Relaxed structures: Co3Zn

In Co3Zn, every Co atom was replaced by Mn or Fe. Each began in the structure of Co3Zn, and the atoms and the lattice relaxed within its symmetry.

Co3Zn (R-3m), spin-polarized, relaxed in optPBE-vdW (VASP):
{"group": "R-3m", "cell": {"a": 2.547, "c": 24.769}, "sites": [["Co", "3a", 0, 0, 0], ["Co", "6c", 0, 0, 0.2538], ["Zn", "3b", 0, 0, 0.5]]}

Co3Zn (R-3m), spin-polarized, relaxed in LDA (Quantum ESPRESSO):
{"group": "R-3m", "cell": {"a": 2.468, "c": 23.948}, "sites": [["Co", "3a", 0, 0, 0], ["Co", "6c", 0, 0, 0.2533], ["Zn", "3b", 0, 0, 0.5]]}

Mn3Zn (R-3m), spin-polarized, relaxed in LDA (Quantum ESPRESSO) (doubtful):
{"group": "R-3m", "cell": {"a": 2.462, "c": 24.396}, "sites": [["Mn", "3a", 0, 0, 0], ["Mn", "6c", 0, 0, 0.2553], ["Zn", "3b", 0, 0, 0.5]]}

Fe3Zn (R-3m), spin-polarized, relaxed in optPBE-vdW (VASP):
{"group": "R-3m", "cell": {"a": 2.529, "c": 25.001}, "sites": [["Fe", "3a", 0, 0, 0], ["Fe", "6c", 0, 0, 0.2545], ["Zn", "3b", 0, 0, 0.5]]}

Fe3Zn (R-3m), spin-polarized, relaxed in LDA (Quantum ESPRESSO) (doubtful):
{"group": "R-3m", "cell": {"a": 2.435, "c": 23.981}, "sites": [["Fe", "3a", 0, 0, 0], ["Fe", "6c", 0, 0, 0.255], ["Zn", "3b", 0, 0, 0.5]]}
